Relaxed structures: MgCd2Zn2O5

The Zn and Cd atoms of MgCd2Zn2O5 were arranged in different patterns on the sites that they share. All patterns used one cell of 20 atoms with 8 of these sites, and the atoms and the lattice relaxed.

MgCd2Zn2O5 (Cm), relaxed in HSE06 (VASP):
{"group": "Cm", "cell": {"a": 5.864, "b": 16.848, "c": 3.351, "beta": 124.84}, "sites": [["Cd", "4b", 0.4981, 0.3957, 0.9984], ["Mg", "2a", 0.008, 0.5, 0.008], ["O", "2a", 0.2258, 0.5, 0.7257], ["O", "4b", 0.2235, 0.2905, 0.7233], ["O", "4b", 0.291, 0.0991, 0.7911], ["Zn", "4b", 0.4955, 0.2011, 0.9953]]}

MgCd2Zn2O5 (Cm), relaxed in PBEsol (VASP):
{"group": "Cm", "cell": {"a": 5.845, "b": 16.783, "c": 3.336, "beta": 124.8}, "sites": [["Cd", "4b", 0.0026, 0.105, 0.0025], ["Mg", "2a", 0.4911, 0, 0.991], ["O", "2a", 0.2725, 0, 0.2724], ["O", "4b", 0.2077, 0.4004, 0.2077], ["O", "4b", 0.2786, 0.2101, 0.2788], ["Zn", "4b", 0.0042, 0.2987, 0.0043]]}

MgCd2Zn2O5 (Cc), relaxed in PBEsol (VASP):
{"group": "Cc", "cell": {"a": 5.853, "b": 16.825, "c": 5.762, "beta": 109.03}, "sites": [["Cd", "4a", 0.2444, 0.1588, 0.4968], ["Cd", "4a", 0.2451, 0.0563, 0.9878], ["Mg", "4a", 0.2506, 0.2569, 0.0046], ["O", "4a", 0.3479, 0.451, 0.3654], ["O", "4a", 0.3504, 0.354, 0.8665], ["O", "4a", 0.3921, 0.0519, 0.3884], ["O", "4a", 0.3966, 0.2633, 0.3684], ["O", "4a", 0.4007, 0.1657, 0.8974], ["Zn", "4a", 0.2453, 0.4515, 0.9983], ["Zn", "4a", 0.252, 0.3524, 0.5015]]}

MgCd2Zn2O5 (Cc), relaxed in r2SCAN (VASP):
{"group": "Cc", "cell": {"a": 5.865, "b": 16.859, "c": 5.766, "beta": 109.16}, "sites": [["Cd", "4a", 0.2442, 0.1594, 0.4961], ["Cd", "4a", 0.2452, 0.0567, 0.9867], ["Mg", "4a", 0.252, 0.2571, 0.0051], ["O", "4a", 0.3471, 0.4511, 0.3658], ["O", "4a", 0.3493, 0.3539, 0.867], ["O", "4a", 0.3912, 0.052, 0.3886], ["O", "4a", 0.3991, 0.2638, 0.3686], ["O", "4a", 0.4013, 0.1666, 0.8981], ["Zn", "4a", 0.2441, 0.4515, 0.9981], ["Zn", "4a", 0.2517, 0.3526, 0.501]]}

MgCd2Zn2O5 (P1), P1 order, relaxed in HSE06 (VASP):
20
Lattice="3.3564 0.001 -4.7251 3.379 -0.0039 4.7408 -1.6859 -8.5156 -2.3661" pbc="T T T"
Cd 3.341 -5.087 -4.669
Zn 3.356 -1.629 -4.718
O 0.006 -6.79 -3.778
O 3.372 -7.036 -3.696
O 3.475 -3.221 -3.548
O 3.363 -0.112 -3.426
Mg 1.686 -0.004 -2.367
Cd 1.66 -6.963 -2.341
Cd 1.65 -3.273 -2.336
Zn 5.044 -3.322 -2.346
O 1.783 -5.117 -1.193
O 4.939 -4.945 -1.217
O 5.061 -1.725 -1.111
O 1.695 -1.482 -1.055
Zn 3.357 -5.059 -0.007
Zn 3.374 -1.738 0.016
O 3.248 -3.408 1.117
O 3.392 -0.224 1.322
Cd 1.711 -6.837 2.395
Mg 1.693 -0.175 2.359

MgCd2Zn2O5 (P1), P1 order, relaxed in PBEsol (VASP):
20
Lattice="3.3403 0.0012 -4.7022 3.3669 -0.0052 4.7207 -1.6785 -8.4902 -2.3548" pbc="T T T"
Zn 3.338 -1.626 -4.704
Cd 3.321 -5.071 -4.629
O 3.36 -7.021 -3.674
O 3.465 -3.2 -3.527
O 3.348 -0.118 -3.42
Mg 1.679 -0.004 -2.364
Cd 1.646 -6.943 -2.322
Cd 1.636 -3.265 -2.322
Zn 5.026 -3.312 -2.329
O 1.78 -5.102 -1.179
O 4.914 -4.92 -1.205
O 5.041 -1.731 -1.1
O 1.69 -1.477 -1.044
Zn 3.345 -5.038 0.002
Zn 3.363 -1.739 0.01
O 3.374 -6.765 0.95
O 3.227 -3.397 1.11
O 3.38 -0.238 1.309
Mg 1.686 -0.185 2.342
Cd 1.713 -6.809 2.394

MgCd2Zn2O5 (P1), P1 order, relaxed in r2SCAN (VASP):
20
Lattice="3.3411 -0.0006 -4.7057 3.3682 -0.0053 4.7245 -1.6767 -8.5159 -2.3582" pbc="T T T"
Zn 3.334 -1.626 -4.707
Cd 3.324 -5.089 -4.628
O 3.367 -7.055 -3.687
O 3.468 -3.206 -3.536
O 3.35 -0.123 -3.413
Mg 1.681 -0.005 -2.362
Cd 1.653 -6.973 -2.325
Cd 1.638 -3.267 -2.32
Zn 5.026 -3.321 -2.333
O 1.783 -5.12 -1.189
O 4.916 -4.933 -1.211
O 5.039 -1.734 -1.103
O 1.69 -1.469 -1.043
Zn 3.345 -5.055 0
Zn 3.36 -1.745 0.016
O 3.38 -6.791 0.939
O 3.226 -3.411 1.106
O 3.383 -0.245 1.322
Mg 1.687 -0.19 2.347
Cd 1.719 -6.831 2.397

MgCd2Zn2O5 (P1), Cm order, relaxed in HSE06 (VASP):
20
Lattice="3.3581 0.0015 -4.6928 3.3584 -0.0014 4.693 -1.6794 -8.6047 -2.344" pbc="T T T"
Zn 3.358 -1.714 -4.686
Cd 3.358 -5.078 -4.634
O -0.001 -7.058 -3.713
O 3.358 -7.058 -3.713
O 3.358 -3.255 -3.424
O 3.359 -0.179 -3.415
Mg 1.679 -0.145 -2.355
Cd 1.678 -6.978 -2.305
Cd 5.037 -6.978 -2.304
Zn 1.679 -3.296 -2.325
Zn 5.037 -3.296 -2.325
O 1.679 -5.007 -1.354
O 5.037 -5.007 -1.354
O 1.679 -1.701 -1.108
O 5.037 -1.701 -1.108
Zn 3.358 -1.716 0.007
Cd 3.358 -5.079 0.058
O 3.358 -3.257 1.269
O 3.359 -0.181 1.278
Mg 1.679 -0.147 2.337

MgCd2Zn2O5 (P1), Cm order, relaxed in PBEsol (VASP):
20
Lattice="3.3414 0.0007 -4.6659 3.3419 -0.0007 4.6663 -1.6711 -8.5948 -2.3321" pbc="T T T"
Cd 3.341 -5.07 -4.591
O -0.002 -7.053 -3.697
O 3.34 -7.053 -3.697
O 3.343 -3.241 -3.4
O 3.341 -0.191 -3.409
Cd 1.669 -6.962 -2.278
Cd 5.01 -6.962 -2.278
Zn 1.672 -3.291 -2.312
Zn 5.014 -3.291 -2.312
Mg 1.67 -0.152 -2.349
O 1.671 -4.991 -1.35
O 5.012 -4.991 -1.349
O 1.671 -1.709 -1.101
O 5.013 -1.709 -1.101
Zn 0.001 -1.718 -0.003
Zn 3.342 -1.718 -0.003
Cd 3.341 -5.071 0.075
O 3.343 -3.242 1.266
O 3.342 -0.192 1.257
Mg 1.671 -0.152 2.317
